Crystal record: SbGaAl2N4 (P3m1)

SbGaAl2N4 was derived from InGaAl2N4 (P3m1; itself made from GaN by substitution) by replacing In by Sb.

How was it computed?
Structure relaxed by PBE in the program VASP. Also run on that structure: r2SCAN (GPAW). Relaxed separately: the machine-learned potential PET-OMat-S.

Computing times, on virtual CPUs of a shared server
Method | k-points | One run
PBE (VASP) | 13×13×3 | not given
r2SCAN (GPAW) | 13×13×3 | 4.5 min on 6 CPUs
PET-OMat-S | n/a | under 1 s on 1 CPU
One run is the wall time to compute the 8-atom cell from scratch, at fixed geometry with those k-points, plus any analysis of its bands, orbitals and charges, which differs between methods.

A machine-learned potential finds that this structure, once disturbed, distorts and gains at least 33 meV per atom. The density of states is a broadened average over interpolated bands, and can be 20% or more from the value at the Fermi level itself.

Where are the atoms?
{"space_group": "P3m1 (No. 156)", "abc_angstrom": [3.214, 3.214, 11.405], "angles": [90, 90, 120], "sites": [["N", "1b", 0.3333, 0.6667, 0.4887], ["N", "1a", 0, 0, 0.1368], ["N", "1b", 0.3333, 0.6667, 0.9244], ["N", "1a", 0, 0, 0.714], ["Al", "1b", 0.3333, 0.6667, 0.7515], ["Al", "1a", 0, 0, 0.9633], ["Ga", "1a", 0, 0, 0.5311], ["Sb", "1b", 0.3333, 0.6667, 0.2402]]}

What does the calculation predict?
Method | Formation energy (eV/atom) | Volume per atom (Å³) | Density of states at E_F (states/eV per atom)
PBE | −0.515 | 12.76 | 0.44
PET-OMat-S | −0.582 | 12.77 | n/a
r2SCAN | n/a | n/a | 0.36

It has no band gap in PBE, and the states at the Fermi level are mainly N p.

What is known of its stability?
At 0 K, PET-OMat-S finds it unstable against strain.